Relaxed structures from a DFT study of Ni on Zr's site in ZrO2 (P42/nmc)

They can include metastable forms and reference structures, such as a clean host or a free molecule. Learned potentials proposed many of the starting structures, and made any amorphous part.

A periodic cell (NiO40Zr19, charge +3, atomic moments summing to 2.8 μB), relaxed in r2SCAN:
60
Lattice="3.6008 7.2017 -5.2272 3.6008 7.2017 5.2272 7.2017 -3.6008 -5.2272" pbc="T T T"
O 9.848 2.731 -8.088
O 8.029 4.476 -7.652
Zr 9.807 4.506 -6.625
Zr 6.291 4.472 -6.548
O 10.229 2.843 -5.472
O 6.169 6.228 -5.518
O 13.479 10.012 -5.474
O 6.315 2.786 -5.393
O 10.036 6.217 -5.339
O 8.171 4.496 -5.058
O 8.231 1.004 -4.969
O 8.087 8.035 -4.953
O 11.923 8.029 -4.985
Zr 4.383 6.271 -4.008
Zr 8.156 -0.814 -3.947
Zr 8.078 2.745 -3.875
Zr 8.144 6.248 -3.948
Zr 8.02 9.844 -3.901
Zr 11.651 9.93 -3.943
Zr 4.576 2.72 -3.804
Zr 11.59 6.53 -3.626
O 6.296 6.25 -2.957
O 9.906 2.628 -2.862
O 2.712 2.72 -2.889
O 6.347 -0.992 -2.792
O 6.321 2.795 -2.79
O 9.818 9.804 -2.823
O 6.29 10.142 -2.847
O 9.782 6.473 -2.713
O 8.012 0.96 -2.374
O 8.146 4.514 -2.394
O 4.51 4.559 -2.392
O 4.575 7.953 -2.382
O 8.171 11.827 -2.429
O 4.555 0.903 -2.29
O 7.897 8.108 -2.317
O 11.689 8.151 -2.297
Ni 6.23 7.584 -1.741
Zr 6.279 11.851 -1.434
Zr 2.658 0.885 -1.339
Zr 6.329 4.408 -1.293
Zr 2.754 4.561 -1.284
Zr 9.895 4.606 -1.252
Zr 6.322 0.807 -1.236
Zr 9.748 8.188 -1.225
O 6.007 8.927 -0.493
O 6.222 6.343 -0.399
O 2.719 2.707 -0.268
O 6.405 2.606 -0.207
O 9.949 6.369 -0.167
O 0.923 0.936 0.245
O 4.594 4.431 0.233
O 8.024 4.578 0.238
O 7.77 11.536 0.172
O 8.237 8.171 0.341
O 5.048 8.477 0.304
Zr 4.538 6.193 1.323
Zr 8.168 6.38 1.327
O 6.334 6.448 2.282
O 4.413 8.18 2.789

A periodic cell (NiO40Zr19, charge +6), relaxed in r2SCAN:
60
Lattice="3.6008 7.2017 -5.2272 3.6008 7.2017 5.2272 7.2017 -3.6008 -5.2272" pbc="T T T"
O 10.03 2.924 -8.044
O 10.051 5.962 -8.021
O 7.98 4.416 -7.652
Zr 6.123 4.47 -6.628
Zr 9.695 4.445 -6.518
O 6.256 6.234 -5.468
O 13.448 9.962 -5.458
O 6.166 2.695 -5.4
O 9.975 2.712 -5.402
O 9.933 6.19 -5.363
O 8.085 1.003 -5.164
O 8.077 4.438 -5.102
O 11.745 8.047 -5.08
O 8.056 8.078 -4.862
Zr 4.392 6.295 -4.151
Zr 7.951 -0.77 -4.134
Zr 8.186 6.233 -4.039
Zr 8.134 9.942 -4.031
Zr 8.039 2.696 -3.94
Zr 4.547 2.887 -3.931
Zr 11.829 6.256 -3.899
Zr 11.714 9.854 -3.92
O 6.134 6.944 -3.015
O 6.06 9.312 -2.973
O 2.818 2.672 -2.754
O 9.789 2.784 -2.78
O 9.901 6.458 -2.811
O 9.858 9.783 -2.838
O 6.296 2.62 -2.742
O 4.634 4.634 -2.563
O 8.118 0.777 -2.54
O 7.965 4.702 -2.503
O 11.889 8.171 -2.51
O 7.857 11.502 -2.54
O 5.663 8.101 -2.318
O 4.547 0.506 -2.156
O 8.024 8.245 -1.742
Zr 2.845 4.555 -1.355
Zr 9.812 4.63 -1.351
Zr 10.091 8.165 -1.382
Zr 6.38 0.789 -1.277
Zr 2.686 0.926 -1.254
Zr 6.313 4.352 -1.268
Zr 6.199 11.794 -1.31
Ni 6.655 8.096 -0.635
O 6.638 6.32 -0.356
O 6.284 2.599 -0.175
O 2.74 2.81 -0.182
O 9.78 6.42 -0.165
O 6.376 9.884 -0.239
O 7.979 11.739 0.046
O 4.646 4.562 0.114
O 0.86 0.968 0.178
O 8.056 4.446 0.154
O 4.854 8.028 0.189
O 7.752 8.113 0.782
Zr 4.381 6.322 1.341
Zr 8.081 6.15 1.43
O 6.157 6.133 2.344
O 4.45 8.158 2.812

A periodic cell (NiO40Zr19, charge +5, atomic moments summing to 0.9 μB), relaxed in r2SCAN:
60
Lattice="3.6008 7.2017 -5.2272 3.6008 7.2017 5.2272 7.2017 -3.6008 -5.2272" pbc="T T T"
O 10.039 2.929 -8.068
O 10.045 5.962 -8.034
O 7.971 4.406 -7.664
Zr 6.129 4.464 -6.624
Zr 9.689 4.446 -6.539
O 6.271 6.242 -5.464
O 13.474 9.922 -5.477
O 6.166 2.662 -5.416
O 9.979 2.714 -5.43
O 9.929 6.19 -5.372
O 4.426 4.525 -5.165
O 8.104 0.992 -5.145
O 8.071 4.43 -5.117
O 11.719 8.064 -5.063
O 8.085 8.084 -4.831
Zr 4.414 6.286 -4.159
Zr 7.956 -0.785 -4.122
Zr 8.201 6.223 -4.059
Zr 8.145 9.96 -4.055
Zr 8.052 2.701 -3.923
Zr 4.552 2.859 -3.932
Zr 11.826 6.271 -3.911
Zr 11.723 9.87 -3.938
O 6.133 6.946 -3.003
O 6.064 9.313 -2.964
O 6.307 2.613 -2.764
O 2.823 2.706 -2.758
O 9.819 2.794 -2.806
O 9.886 6.479 -2.806
O 9.841 9.751 -2.837
O 4.65 4.638 -2.559
O 8.122 0.778 -2.526
O 7.994 4.688 -2.514
O 11.901 8.185 -2.488
O 7.864 11.477 -2.531
O 5.635 8.101 -2.318
O 4.552 0.496 -2.131
O 7.967 8.199 -1.669
Zr 2.869 4.543 -1.361
Zr 10.138 8.159 -1.377
Zr 6.36 0.816 -1.277
Zr 2.702 0.913 -1.266
Zr 6.346 4.431 -1.256
Zr 9.844 4.61 -1.341
Zr 6.208 11.755 -1.304
Ni 6.55 8.111 -0.606
O 6.58 6.296 -0.339
O 6.289 2.645 -0.188
O 2.749 2.788 -0.194
O 9.79 6.434 -0.177
O 6.345 9.923 -0.237
O 4.619 4.561 0.112
O 0.837 0.963 0.176
O 8.12 4.431 0.168
O 4.79 8.064 0.188
O 7.644 8.116 0.808
Zr 4.405 6.333 1.308
Zr 8.044 6.17 1.394
O 6.145 6.117 2.365
O 4.477 8.18 2.808

A periodic cell (NiO40Zr19, charge +5, atomic moments summing to 0.9 μB), relaxed in r2SCAN:
60
Lattice="3.6008 7.2017 -5.2272 3.6008 7.2017 5.2272 7.2017 -3.6008 -5.2272" pbc="T T T"
O 9.99 2.859 -8.001
O 10.071 5.919 -7.958
O 8.003 4.393 -7.573
Zr 6.135 4.436 -6.577
Zr 9.68 4.421 -6.392
O 6.055 2.596 -5.463
O 6.225 6.242 -5.49
O 13.397 9.93 -5.427
O 9.928 2.65 -5.323
O 9.846 6.219 -5.313
O 8.045 0.977 -5.144
O 4.368 4.524 -5.108
O 7.99 4.431 -5.001
O 11.796 7.961 -5.048
O 8 8.054 -5.029
Zr 8.029 -0.785 -4.101
Zr 4.451 2.79 -4.007
Zr 4.445 6.289 -4.047
Zr 8.098 9.836 -3.979
Zr 11.737 9.833 -3.956
Zr 8.016 2.669 -3.902
Zr 7.983 6.316 -3.89
Zr 11.621 6.285 -3.835
Zr 4.627 -1.18 -3.655
O 2.714 2.503 -2.983
O 6.143 9.586 -3.018
O 9.912 9.838 -2.889
O 6.236 2.664 -2.822
O 9.857 6.372 -2.759
O 6.128 6.726 -2.826
O 9.746 2.686 -2.738
O 4.51 4.47 -2.55
O 8.027 0.796 -2.492
O 11.818 8.098 -2.481
O 7.942 11.586 -2.508
O 4.577 0.63 -2.395
O 7.981 4.62 -2.407
O 8.091 8.227 -2.393
Ni 6.396 8.318 -1.744
Zr 2.72 0.876 -1.367
Zr 10.018 8.126 -1.428
Zr 6.305 0.72 -1.286
Zr 6.264 4.218 -1.345
Zr 2.803 4.58 -1.335
Zr 9.805 4.55 -1.28
Zr 6.176 11.678 -1.315
O 4.644 8.142 -1.134
O 6.591 9.75 -0.565
O 6.853 7.146 -0.418
O 2.743 2.781 -0.332
O 6.317 2.512 -0.233
O 9.768 6.381 -0.124
O 4.723 4.601 0.109
O 0.833 0.94 0.241
O 7.902 4.493 0.214
O 4.639 8.026 0.299
O 7.736 7.752 0.358
Zr 4.333 6.179 1.476
O 6.229 6.175 2.308
O 4.403 8.049 2.834

A periodic cell (NiO40Zr19, charge +5, atomic moments summing to 2.7 μB), relaxed in r2SCAN:
60
Lattice="3.6008 7.2017 -5.2272 3.6008 7.2017 5.2272 7.2017 -3.6008 -5.2272" pbc="T T T"
O 9.996 2.864 -8.009
O 10.066 5.901 -7.98
O 7.989 4.379 -7.608
Zr 6.13 4.428 -6.58
Zr 9.672 4.409 -6.43
O 6.019 2.592 -5.486
O 6.246 6.248 -5.521
O 13.372 9.944 -5.427
O 9.912 2.661 -5.321
O 9.883 6.186 -5.34
O 8.038 0.968 -5.145
O 4.397 4.554 -5.113
O 7.971 4.413 -5.039
O 8.025 8.038 -4.996
O 11.743 8.003 -5.044
Zr 8.028 -0.793 -4.085
Zr 4.419 2.81 -3.991
Zr 4.493 6.265 -4.012
Zr 8.1 9.867 -4.025
Zr 11.709 9.875 -3.974
Zr 8.034 2.664 -3.887
Zr 7.972 6.245 -3.928
Zr 11.621 6.3 -3.841
Zr 4.618 -1.162 -3.675
O 2.685 2.472 -2.95
O 6.143 9.646 -2.988
O 6.233 2.72 -2.85
O 9.883 9.802 -2.897
O 6.193 6.323 -2.811
O 9.835 6.397 -2.778
O 9.778 2.631 -2.745
O 8 0.82 -2.482
O 4.42 4.415 -2.544
O 11.812 8.098 -2.487
O 7.946 11.572 -2.504
O 4.579 0.637 -2.37
O 8.079 4.511 -2.439
O 8.04 8.237 -2.371
Ni 6.429 8.452 -1.658
Zr 2.713 0.875 -1.368
Zr 6.26 4.308 -1.44
Zr 10.025 8.113 -1.416
Zr 9.819 4.548 -1.277
Zr 2.763 4.582 -1.319
Zr 6.16 11.736 -1.305
Zr 6.29 0.75 -1.244
O 4.683 8.056 -1.158
O 6.915 7.233 -0.374
O 6.495 9.855 -0.407
O 6.284 2.568 -0.262
O 2.757 2.778 -0.311
O 9.796 6.361 -0.14
O 4.722 4.623 0.089
O 7.882 4.529 0.187
O 0.88 0.921 0.285
O 4.66 8.001 0.271
O 7.828 7.83 0.392
Zr 4.352 6.164 1.466
O 6.234 6.186 2.29
O 4.388 8.053 2.831

A periodic cell (NiO40Zr19, charge +4), relaxed in r2SCAN:
60
Lattice="3.6008 7.2017 -5.2272 3.6008 7.2017 5.2272 7.2017 -3.6008 -5.2272" pbc="T T T"
O 10.018 2.831 -8.037
O 8.082 4.432 -7.618
Zr 6.309 4.424 -6.518
Zr 9.941 4.391 -6.515
O 6.258 2.613 -5.393
O 10.028 2.643 -5.362
O 6.36 6.212 -5.437
O 13.501 10.002 -5.384
O 10.04 6.149 -5.317
O 8.165 4.369 -5.055
O 8.175 0.835 -4.986
O 4.423 4.449 -5.027
O 8.245 8.017 -4.883
O 11.754 8.123 -4.927
Zr 8.239 6.14 -4.037
Zr 4.492 6.227 -4
Zr 8.276 9.951 -4.043
Zr 4.491 2.609 -3.931
Zr 8.125 2.621 -3.881
Zr 11.775 6.297 -3.862
Zr 11.744 9.944 -3.886
Zr 8.053 -0.963 -3.79
O 6.376 6.402 -2.951
O 2.76 2.592 -2.815
O 6.337 2.692 -2.817
O 9.923 9.692 -2.793
O 6.411 10.066 -2.848
O 6.296 -1.017 -2.716
O 9.869 2.62 -2.734
O 9.807 6.547 -2.705
O 4.561 4.5 -2.465
O 8.173 4.51 -2.459
O 8.106 0.811 -2.353
O 11.904 8.104 -2.353
O 8.167 11.711 -2.388
O 4.598 0.857 -2.338
O 7.19 8.92 -2.337
O 4.663 8.402 -2.073
O 6.345 6.495 -1.497
Zr 6.365 4.306 -1.391
Zr 2.732 0.894 -1.285
Zr 2.878 4.487 -1.277
Zr 6.307 11.762 -1.254
Zr 6.358 0.768 -1.196
Zr 9.85 4.599 -1.236
Zr 10.199 8.081 -1.237
Ni 6.143 8.266 -0.933
O 2.99 2.72 -0.251
O 6.362 2.629 -0.206
O 6.158 9.923 -0.197
O 9.928 6.326 -0.059
O 4.829 4.623 0.197
O 7.941 4.605 0.201
O 7.745 7.994 0.186
O 1.052 0.917 0.349
O 4.867 7.948 0.381
Zr 8.149 6.296 1.436
Zr 4.438 6.242 1.478
O 6.317 6.357 2.352
O 4.417 8.169 2.934

A periodic cell (NiO40Zr19, charge +4, atomic moments summing to 1.9 μB), relaxed in r2SCAN:
60
Lattice="3.6008 7.2017 -5.2272 3.6008 7.2017 5.2272 7.2017 -3.6008 -5.2272" pbc="T T T"
O 9.951 2.732 -8.013
O 8.082 4.43 -7.609
Zr 9.946 4.388 -6.538
Zr 6.284 4.466 -6.522
O 9.993 2.628 -5.35
O 6.271 2.694 -5.411
O 6.385 6.244 -5.44
O 6.381 -0.945 -5.267
O 10.052 6.167 -5.33
O 13.487 10.049 -5.341
O 8.169 4.393 -5.066
O 8.1 0.86 -4.969
O 4.427 4.509 -4.996
O 8.245 8.063 -4.878
O 11.761 8.145 -4.919
Zr 8.247 6.164 -4.065
Zr 8.35 10.032 -4.122
Zr 4.525 2.637 -3.93
Zr 8.141 2.663 -3.918
Zr 4.488 6.325 -3.92
Zr 11.778 6.324 -3.854
Zr 11.718 9.972 -3.868
Zr 8.001 -0.974 -3.813
O 6.408 6.408 -2.924
O 6.555 9.736 -2.908
O 2.773 2.625 -2.812
O 6.374 2.623 -2.813
O 9.895 9.713 -2.792
O 6.268 -0.96 -2.701
O 9.852 2.65 -2.691
O 9.757 6.554 -2.68
O 8.165 4.507 -2.487
O 4.584 4.509 -2.439
O 8.08 11.652 -2.41
O 8.203 0.678 -2.332
O 4.572 0.87 -2.292
O 11.834 8.055 -2.331
O 4.538 8.201 -2.317
O 7.188 8.752 -2.257
O 6.397 6.474 -1.488
Zr 6.383 4.309 -1.41
Zr 2.726 0.933 -1.264
Zr 2.829 4.5 -1.33
Zr 9.846 4.594 -1.278
Zr 6.379 0.77 -1.235
Zr 10.121 8.078 -1.169
Zr 6.3 11.833 -1.147
Ni 6.087 8.227 -0.919
O 6.396 2.636 -0.228
O 2.962 2.781 -0.214
O 6.186 9.913 -0.191
O 7.923 4.63 0.207
O 4.886 4.676 0.189
O 8.038 8.018 0.231
O 1.093 0.919 0.285
O 4.764 7.956 0.352
Zr 8.151 6.332 1.435
Zr 4.404 6.266 1.482
O 6.288 6.345 2.344
O 4.416 8.199 2.908

A periodic cell (NiO40Zr19, charge +2), relaxed in r2SCAN:
60
Lattice="3.6008 7.2017 -5.2272 3.6008 7.2017 5.2272 7.2017 -3.6008 -5.2272" pbc="T T T"
O 9.842 2.628 -8.114
O 8.088 4.455 -7.6
Zr 6.277 4.494 -6.634
Zr 9.865 4.556 -6.515
O 6.077 6.216 -5.598
O 10.014 2.744 -5.452
O 13.498 10.05 -5.474
O 6.348 2.846 -5.411
O 9.96 6.359 -5.396
O 8.12 0.975 -4.963
O 8.192 4.563 -4.992
O 11.932 8.089 -4.981
O 8.03 8.074 -4.938
Zr 8.104 -0.836 -3.951
Zr 4.422 6.287 -3.96
Zr 8.147 2.775 -3.942
Zr 8.21 6.318 -3.874
Zr 8.044 9.835 -3.879
Zr 11.658 9.952 -3.912
Zr 4.631 2.716 -3.808
Zr 11.715 6.45 -3.768
O 6.322 6.515 -3.076
O 2.768 2.77 -2.886
O 6.332 -0.953 -2.808
O 6.398 2.728 -2.783
O 9.944 2.723 -2.841
O 9.926 6.378 -2.78
O 6.245 9.568 -2.814
O 9.858 9.844 -2.826
O 8.149 0.846 -2.383
O 4.598 4.587 -2.409
O 8.134 4.586 -2.376
O 8.045 11.677 -2.449
O 4.527 0.902 -2.282
O 4.43 7.808 -2.294
O 11.701 8.096 -2.321
O 8.072 8.036 -2.217
Ni 6.192 7.873 -1.806
Zr 2.752 4.557 -1.365
Zr 6.345 0.878 -1.3
Zr 6.36 4.477 -1.261
Zr 9.956 4.624 -1.314
Zr 6.291 11.942 -1.331
Zr 2.677 0.916 -1.247
Zr 9.851 8.192 -1.207
O 6.235 6.447 -0.538
O 5.722 8.941 -0.31
O 6.38 2.626 -0.205
O 2.719 2.767 -0.23
O 9.942 6.329 -0.187
O 4.625 4.458 0.228
O 7.746 11.528 0.199
O 0.936 0.948 0.28
O 7.989 4.581 0.267
O 4.561 8.224 0.264
O 8.355 8.187 0.388
Zr 4.547 6.229 1.232
Zr 8.165 6.393 1.298
O 6.316 6.307 2.227
O 4.525 8.194 2.874

A periodic cell (NiO40Zr19, charge +3, atomic moments summing to 1 μB), relaxed in r2SCAN:
60
Lattice="3.6008 7.2017 -5.2272 3.6008 7.2017 5.2272 7.2017 -3.6008 -5.2272" pbc="T T T"
O 9.924 2.727 -8.024
O 8.088 4.445 -7.599
Zr 6.324 4.437 -6.486
Zr 9.977 4.374 -6.54
O 6.398 6.239 -5.467
O 9.992 2.622 -5.367
O 6.309 2.669 -5.382
O 13.486 10.013 -5.364
O 10.057 6.147 -5.338
O 8.125 0.826 -4.96
O 8.187 4.377 -5.029
O 4.435 4.488 -4.965
O 8.287 8.025 -4.852
O 11.743 8.127 -4.906
Zr 8.25 6.142 -4.036
Zr 8.258 9.951 -4.028
Zr 4.516 2.628 -3.927
Zr 8.132 2.624 -3.868
Zr 4.458 6.323 -3.912
Zr 11.774 6.297 -3.874
Zr 11.69 9.952 -3.877
Zr 8.036 -1.016 -3.8
O 6.4 6.35 -2.957
O 2.766 2.611 -2.83
O 6.334 2.695 -2.803
O 9.905 9.696 -2.768
O 6.377 10.095 -2.834
O 6.298 -0.958 -2.702
O 9.887 2.628 -2.727
O 9.773 6.538 -2.688
O 4.555 4.531 -2.401
O 8.173 4.476 -2.441
O 4.549 8.157 -2.366
O 7.196 8.94 -2.379
O 8.123 0.823 -2.327
O 4.588 0.877 -2.293
O 11.836 8.036 -2.316
O 8.182 11.74 -2.347
O 6.439 6.497 -1.493
Zr 6.357 4.32 -1.373
Zr 2.714 0.893 -1.313
Zr 2.825 4.472 -1.296
Zr 9.866 4.561 -1.256
Zr 6.362 0.783 -1.194
Zr 10.127 8.062 -1.166
Zr 6.33 11.764 -1.217
Ni 6.144 8.266 -0.978
O 6.359 2.641 -0.189
O 2.976 2.708 -0.246
O 6.18 9.915 -0.193
O 9.965 6.251 -0.056
O 1.055 0.903 0.241
O 4.83 4.627 0.231
O 7.918 4.621 0.227
O 8.039 8.03 0.21
O 4.776 7.946 0.282
Zr 4.435 6.262 1.449
Zr 8.182 6.339 1.424
O 6.32 6.429 2.274
O 4.413 8.186 2.876

A periodic cell (NiO40Zr19, charge +3, atomic moments summing to 2.9 μB), relaxed in r2SCAN:
60
Lattice="3.6008 7.2017 -5.2272 3.6008 7.2017 5.2272 7.2017 -3.6008 -5.2272" pbc="T T T"
O 9.932 2.751 -8.017
O 8.083 4.455 -7.604
Zr 6.318 4.424 -6.489
Zr 9.973 4.371 -6.498
O 6.423 6.233 -5.482
O 9.971 2.593 -5.362
O 6.301 2.654 -5.386
O 10.029 6.177 -5.353
O 13.5 10.007 -5.355
O 8.108 0.819 -4.953
O 8.196 4.366 -5.033
O 4.47 4.492 -4.97
O 8.275 8.037 -4.872
O 11.746 8.122 -4.903
Zr 8.255 6.149 -4.064
Zr 4.497 2.611 -3.955
Zr 8.257 9.961 -4.028
Zr 8.127 2.617 -3.858
Zr 4.455 6.299 -3.921
Zr 11.771 6.305 -3.857
Zr 11.695 9.96 -3.875
Zr 8.048 -1.002 -3.811
O 6.417 6.364 -2.975
O 2.772 2.605 -2.818
O 6.32 2.685 -2.8
O 9.913 9.699 -2.769
O 6.36 10.138 -2.839
O 6.321 -0.98 -2.707
O 9.883 2.646 -2.719
O 9.771 6.531 -2.696
O 8.162 4.472 -2.45
O 4.56 4.557 -2.4
O 7.192 8.986 -2.446
O 8.124 0.838 -2.321
O 4.59 0.854 -2.309
O 11.84 8.028 -2.309
O 4.581 8.16 -2.306
O 8.182 11.741 -2.345
O 6.534 6.495 -1.53
Zr 6.358 4.298 -1.377
Zr 2.728 0.894 -1.298
Zr 2.828 4.469 -1.294
Zr 9.854 4.552 -1.267
Zr 6.358 0.793 -1.205
Zr 10.124 8.05 -1.17
Zr 6.33 11.748 -1.203
Ni 6.076 8.218 -0.997
O 6.366 2.639 -0.185
O 2.976 2.717 -0.242
O 6.234 9.929 -0.159
O 9.966 6.239 -0.061
O 4.847 4.647 0.223
O 7.929 4.607 0.22
O 8.02 8.006 0.199
O 1.078 0.895 0.288
O 4.628 7.984 0.312
Zr 8.189 6.322 1.434
Zr 4.421 6.27 1.458
O 6.313 6.439 2.248
O 4.428 8.194 2.921

A periodic cell (NiO40Zr19, charge +6), relaxed in r2SCAN:
60
Lattice="3.6008 7.2017 -5.2272 3.6008 7.2017 5.2272 7.2017 -3.6008 -5.2272" pbc="T T T"
O 9.98 2.852 -7.972
O 10.07 5.911 -7.938
O 7.976 4.385 -7.598
Zr 6.12 4.441 -6.562
Zr 9.632 4.417 -6.411
O 6.202 6.25 -5.479
O 6.052 2.603 -5.446
O 13.385 9.94 -5.398
O 9.947 2.696 -5.282
O 9.889 6.17 -5.277
O 8.06 0.994 -5.151
O 4.355 4.522 -5.105
O 11.795 7.949 -5.057
O 8.024 8.035 -5.056
O 7.958 4.434 -5.025
Zr 8.036 -0.781 -4.11
Zr 4.472 2.788 -3.978
Zr 4.432 6.291 -4.043
Zr 8.104 9.826 -4.005
Zr 11.718 9.838 -3.957
Zr 8.017 2.682 -3.89
Zr 7.963 6.315 -3.884
Zr 11.601 6.305 -3.787
Zr 4.623 -1.169 -3.653
O 6.155 9.546 -3.065
O 2.716 2.438 -3.026
O 9.901 9.818 -2.874
O 6.245 2.656 -2.803
O 6.122 6.718 -2.808
O 9.739 2.684 -2.701
O 9.83 6.386 -2.721
O 8.037 0.778 -2.5
O 4.496 4.459 -2.549
O 11.826 8.077 -2.489
O 7.94 11.593 -2.518
O 4.592 0.633 -2.411
O 7.976 4.61 -2.429
O 8.078 8.217 -2.408
Ni 6.399 8.341 -1.752
Zr 2.716 0.867 -1.385
Zr 10.017 8.144 -1.426
Zr 6.322 0.697 -1.267
Zr 6.262 4.219 -1.34
Zr 2.809 4.613 -1.303
Zr 9.794 4.55 -1.284
Zr 6.179 11.719 -1.304
O 4.653 8.093 -1.146
O 6.622 9.755 -0.614
O 2.741 2.779 -0.359
O 6.791 7.228 -0.349
O 6.329 2.51 -0.223
O 9.777 6.385 -0.089
O 4.709 4.599 0.106
O 0.809 0.945 0.224
O 7.889 4.518 0.191
O 4.768 8.013 0.236
O 7.831 7.747 0.282
Zr 4.329 6.169 1.501
O 6.228 6.207 2.323
O 4.378 8.057 2.798

A periodic cell (NiO40Zr19, charge +6, atomic moments summing to 1.7 μB), relaxed in r2SCAN:
60
Lattice="3.6008 7.2017 -5.2272 3.6008 7.2017 5.2272 7.2017 -3.6008 -5.2272" pbc="T T T"
O 9.987 2.844 -7.986
O 10.064 5.937 -7.936
O 7.994 4.385 -7.585
Zr 6.123 4.43 -6.566
Zr 9.672 4.421 -6.399
O 6.198 6.228 -5.481
O 6.036 2.597 -5.428
O 13.375 9.962 -5.405
O 9.951 2.676 -5.294
O 9.854 6.204 -5.276
O 8.061 0.991 -5.153
O 11.852 7.909 -5.07
O 8.004 8.045 -5.065
O 7.971 4.427 -5.022
Zr 8.031 -0.794 -4.111
Zr 4.428 6.285 -4.063
Zr 8.088 9.828 -4.002
Zr 8.027 2.683 -3.907
Zr 4.498 2.789 -3.911
Zr 7.965 6.316 -3.903
Zr 11.717 9.837 -3.933
Zr 11.568 6.291 -3.777
Zr 4.623 -1.167 -3.649
O 6.142 9.523 -3.085
O 2.706 2.469 -3.045
O 9.892 9.835 -2.865
O 6.267 2.662 -2.781
O 6.114 6.71 -2.829
O 9.751 2.7 -2.713
O 9.82 6.379 -2.715
O 8.038 0.796 -2.508
O 4.522 4.463 -2.535
O 11.804 8.092 -2.483
O 7.918 11.584 -2.502
O 4.588 0.663 -2.412
O 7.982 4.618 -2.419
O 8.089 8.19 -2.439
Ni 6.393 8.278 -1.787
Zr 2.707 0.864 -1.372
Zr 10.007 8.138 -1.41
Zr 6.314 0.702 -1.272
Zr 6.283 4.223 -1.313
Zr 2.803 4.614 -1.315
Zr 9.798 4.592 -1.263
Zr 6.159 11.814 -1.33
O 4.653 8.13 -1.134
O 6.662 9.693 -0.681
O 2.746 2.784 -0.375
O 6.856 7.14 -0.419
O 6.354 2.494 -0.204
O 9.78 6.395 -0.098
O 4.724 4.596 0.121
O 7.917 11.689 0.122
O 0.818 0.935 0.235
O 7.902 4.51 0.21
O 7.764 7.748 0.317
O 4.698 8.059 0.28
Zr 4.349 6.195 1.477
O 6.23 6.195 2.326
O 4.383 8.069 2.821
